Relaxed structures: Ti7Sn4

Films of Ti7Sn4 with (10-11) faces were cut to different thicknesses. Each has the bulk's composition, and bare surfaces. The in-plane lattice was held at the bulk's, and all atoms relaxed.

Ti7Sn4 (R-3m), relaxed in r2SCAN+D3(BJ)-ATM:
{"group": "R-3m", "cell": {"a": 5.674, "c": 22.128}, "sites": [["Sn", "6c", 0, 0, 0.1216], ["Sn", "6c", 0, 0, 0.3321], ["Ti", "3a", 0, 0, 0], ["Ti", "18h", 0.0069, 0.5034, 0.1076]]}

The (10-11) surface of Ti7Sn4 (R-3m), 4.8 Å film, relaxed in r2SCAN:
11
Lattice="8.0997 -0.0176 0 -1.9932 5.3389 0 0 0 16.7856" pbc="T T F"
Sn 0.771 0.288 6.98
Ti 6.1 1.038 7.02
Ti 5.288 3.214 7.02
Sn 2.551 3.994 7.15
Ti 3.328 1.242 7.712
Ti -0.007 3.039 8.393
Ti 4.757 4.818 9.073
Sn 5.534 2.066 9.636
Sn 1.207 0.451 9.806
Ti 2.797 2.846 9.766
Ti 1.984 5.022 9.766

The (10-11) surface of Ti7Sn4 (R-3m), 4.8 Å film, relaxed in PBEsol:
11
Lattice="8.0527 0 0 -1.9702 5.2773 0 0 0 16.7856" pbc="T T F"
Sn 0.786 0.293 6.981
Ti 6.074 1.027 7.019
Ti 5.261 3.204 7.019
Sn 2.513 3.944 7.16
Ti 3.329 1.243 7.755
Ti -0.001 3.006 8.393
Ti 4.722 4.769 9.031
Sn 5.538 2.068 9.626
Sn 1.183 0.442 9.804
Ti 2.79 2.808 9.766
Ti 1.978 4.985 9.766

The (10-11) surface of Ti7Sn4 (R-3m), 4.8 Å film, relaxed in r2SCAN+D3(BJ)-ATM:
11
Lattice="8.0698 -0.0153 0 -1.9844 5.3153 0 0 0 16.7856" pbc="T T F"
Sn 0.771 0.288 6.98
Ti 6.079 1.041 7.013
Ti 5.274 3.197 7.013
Sn 2.536 3.975 7.146
Ti 3.316 1.238 7.723
Ti -0.007 3.026 8.393
Ti 4.741 4.798 9.063
Sn 5.52 2.061 9.639
Sn 1.2 0.448 9.806
Ti 2.783 2.839 9.773
Ti 1.978 4.995 9.773

The (10-11) surface of Ti7Sn4 (R-3m), 9.5 Å film, relaxed in r2SCAN:
22
Lattice="8.0997 -0.0176 0 -1.9932 5.3389 0 0 0 21.5523" pbc="T T F"
Ti 6.05 0.772 6.751
Ti 5.075 3.382 6.751
Sn 0.711 0.266 6.865
Sn 2.423 3.946 7.445
Ti 3.231 1.206 7.749
Ti 0.075 3.07 8.615
Ti 4.834 4.846 9.031
Sn 5.653 2.111 9.143
Sn 1.306 0.488 9.898
Ti 3.052 2.732 10.104
Ti 2.102 5.275 10.104
Ti 7.019 1.027 11.448
Ti 5.975 3.824 11.448
Sn 0.665 3.29 11.654
Sn 4.417 1.649 12.41
Ti 3.243 4.252 12.521
Ti 1.896 0.708 12.937
Ti 6.839 2.553 13.804
Sn 5.655 5.153 14.107
Sn 1.259 3.512 14.687
Ti 4.995 0.378 14.801
Ti 4.021 2.988 14.801

The (10-11) surface of Ti7Sn4 (R-3m), 9.5 Å film, relaxed in PBEsol:
22
Lattice="8.0527 0 0 -1.9702 5.2773 0 0 0 21.5523" pbc="T T F"
Ti 6.042 0.791 6.793
Ti 5.082 3.362 6.793
Sn 0.737 0.275 6.914
Sn 2.422 3.911 7.445
Ti 3.24 1.21 7.81
Ti 0.085 3.038 8.616
Ti 4.831 4.81 9.033
Sn 5.64 2.106 9.173
Sn 1.312 0.49 9.92
Ti 3.044 2.726 10.111
Ti 2.115 5.214 10.111
Ti 6.976 1.015 11.441
Ti 5.935 3.805 11.441
Sn 0.656 3.251 11.632
Sn 4.38 1.635 12.379
Ti 3.219 4.208 12.519
Ti 1.882 0.703 12.936
Ti 6.781 2.531 13.742
Sn 5.629 5.108 14.107
Sn 1.231 3.466 14.638
Ti 4.938 0.379 14.759
Ti 3.978 2.95 14.759

The (10-11) surface of Ti7Sn4 (R-3m), 9.5 Å film, relaxed in r2SCAN+D3(BJ)-ATM:
22
Lattice="8.0698 -0.0153 0 -1.9844 5.3153 0 0 0 21.5523" pbc="T T F"
Ti 6.033 0.778 6.758
Ti 5.067 3.366 6.758
Sn 0.718 0.268 6.875
Sn 2.416 3.93 7.447
Ti 3.225 1.204 7.761
Ti 0.079 3.057 8.623
Ti 4.821 4.828 9.032
Sn 5.636 2.104 9.151
Sn 1.304 0.487 9.902
Ti 3.041 2.725 10.108
Ti 2.098 5.25 10.108
Ti 6.993 1.021 11.444
Ti 5.952 3.811 11.444
Sn 0.661 3.275 11.65
Sn 4.399 1.642 12.401
Ti 3.229 4.234 12.521
Ti 1.886 0.704 12.929
Ti 6.809 2.542 13.791
Sn 5.634 5.132 14.105
Sn 1.247 3.494 14.677
Ti 4.967 0.38 14.794
Ti 4.001 2.968 14.794

The (10-11) surface of Ti7Sn4 (R-3m), 14.3 Å film, relaxed in r2SCAN:
33
Lattice="8.0997 -0.0176 0 -1.9932 5.3389 0 0 0 26.319" pbc="T T F"
Ti 6.029 0.732 6.705
Ti 5.034 3.398 6.705
Sn 0.691 0.258 6.853
Sn 2.386 3.932 7.447
Ti 3.195 1.193 7.762
Ti 0.061 3.064 8.657
Ti 4.815 4.839 8.986
Sn 5.619 2.098 9.07
Sn 1.299 0.485 9.931
Ti 3.053 2.729 10.135
Ti 2.101 5.278 10.135
Ti 6.946 1.025 11.357
Ti 5.918 3.778 11.357
Sn 0.631 3.277 11.634
Sn 4.427 1.653 12.478
Ti 3.187 4.232 12.529
Ti 1.978 0.739 13.159
Ti 6.876 2.567 13.79
Sn 5.637 5.146 13.841
Sn 1.332 3.539 14.685
Ti 5.11 0.435 14.962
Ti 4.145 3.021 14.962
Ti -0.137 1.538 16.184
Ti -1.089 4.087 16.184
Sn 2.658 0.992 16.388
Sn 4.444 4.701 17.248
Ti 5.248 1.959 17.333
Ti 1.903 3.752 17.662
Ti 0.762 0.285 18.557
Sn -0.422 2.884 18.872
Sn 3.265 1.219 19.466
Ti 6.027 0.727 19.614
Ti 5.029 3.4 19.614

The (10-11) surface of Ti7Sn4 (R-3m), 14.3 Å film, relaxed in PBEsol:
33
Lattice="8.0527 0 0 -1.9702 5.2773 0 0 0 26.319" pbc="T T F"
Ti 6.031 0.757 6.772
Ti 5.051 3.38 6.772
Sn 0.727 0.271 6.927
Sn 2.395 3.9 7.476
Ti 3.213 1.2 7.846
Ti 0.081 3.037 8.688
Ti 4.818 4.805 9.014
Sn 5.615 2.096 9.127
Sn 1.313 0.49 9.97
Ti 3.053 2.721 10.167
Ti 2.119 5.223 10.167
Ti 6.925 1.023 11.376
Ti 5.901 3.766 11.376
Sn 0.638 3.245 11.642
Sn 4.408 1.646 12.473
Ti 3.17 4.19 12.542
Ti 1.969 0.735 13.159
Ti 6.849 2.557 13.777
Sn 5.611 5.101 13.845
Sn 1.329 3.503 14.677
Ti 5.065 0.447 14.943
Ti 4.119 2.981 14.943
Ti -0.152 1.524 16.152
Ti -1.086 4.026 16.152
Sn 2.624 0.98 16.349
Sn 4.405 4.651 17.192
Ti 5.201 1.942 17.305
Ti 1.886 3.71 17.631
Ti 0.724 0.27 18.473
Sn -0.428 2.847 18.843
Sn 3.21 1.198 19.392
Ti 5.959 0.713 19.547
Ti 4.968 3.367 19.547

The (10-11) surface of Ti7Sn4 (R-3m), 14.3 Å film, relaxed in r2SCAN+D3(BJ)-ATM:
33
Lattice="8.0698 -0.0153 0 -1.9844 5.3153 0 0 0 26.319" pbc="T T F"
Ti 6.014 0.74 6.718
Ti 5.028 3.382 6.718
Sn 0.7 0.261 6.872
Sn 2.382 3.917 7.46
Ti 3.19 1.191 7.781
Ti 0.067 3.053 8.674
Ti 4.806 4.822 8.995
Sn 5.604 2.092 9.085
Sn 1.3 0.485 9.946
Ti 3.048 2.722 10.15
Ti 2.102 5.257 10.15
Ti 6.924 1.022 11.361
Ti 5.899 3.766 11.361
Sn 0.632 3.264 11.64
Sn 4.411 1.647 12.479
Ti 3.177 4.214 12.538
Ti 1.971 0.736 13.159
Ti 6.851 2.558 13.781
Sn 5.617 5.125 13.84
Sn 1.326 3.523 14.679
Ti 5.088 0.435 14.958
Ti 4.129 3.006 14.958
Ti -0.144 1.53 16.169
Ti -1.09 4.065 16.169
Sn 2.642 0.986 16.373
Sn 4.424 4.68 17.234
Ti 5.222 1.949 17.324
Ti 1.891 3.734 17.645
Ti 0.752 0.281 18.537
Sn -0.424 2.87 18.859
Sn 3.243 1.211 19.447
Ti 5.998 0.717 19.601
Ti 5 3.389 19.601
